Trigonal RuCu3 from first principles

RuCu3 was modelled from NiCu3 (R-3m; itself made from Cu by substitution) by replacing Ni by Ru.

How was it computed?
PBE: plane-wave DFT (Quantum ESPRESSO), gave the structure
PET-OMat-S: machine-learned potential, relaxed for itself

Computing times, on virtual CPUs of a shared server
Method | k-points | One run
PBE (Quantum ESPRESSO) | 16×16×16 | 3.5 min on 8 CPUs
r2SCAN (VASP) | 16×16×16 | not given
PET-OMat-S | n/a | under 1 s on 1 CPU
One run is the wall time to compute the 4-atom cell from scratch, at fixed geometry with those k-points, plus any analysis of its bands, orbitals and charges, which differs between methods.

The density of states is a broadened average over interpolated bands, and can be 20% or more from the value at the Fermi level itself. The Fermi velocity is from interpolated bands, which at times puts it 10 to 20% too low.

Where are the atoms?
The crystal is trigonal (R-3m). Its primitive cell in JSON:
{"lattice_angstrom": [[-1.3053, 2.2608, 0.0], [-1.3053, -2.2608, 0.0], [1.3053, -0.7536, 8.5071]], "species": ["Ru", "Cu", "Cu", "Cu"], "fractional": [[0.0, 0.5, 0.5], [0.0, 0.0, 0.0], [0.4955, 0.7477, 0.2432], [0.5045, 0.2523, 0.7568]]}

What does the calculation predict?
Property | PBE | PET-OMat-S
Formation energy (eV/atom) | 0.153 | 0.155
Volume per atom (Å³) | 12.55 | 12.51
Bulk modulus (GPa) | n/a | 169
Density of states at E_F (states/eV per atom) | 0.77 | n/a
Mean Fermi velocity (10⁵ m/s) | 4.3 | n/a

It has no band gap in PBE, and the states at the Fermi level are mainly Ru d and Cu d.

What is known of its stability?
At 0 K, PET-OMat-S finds no imaginary vibration in a supercell of 64 atoms. In PBE it is unstable against its elements.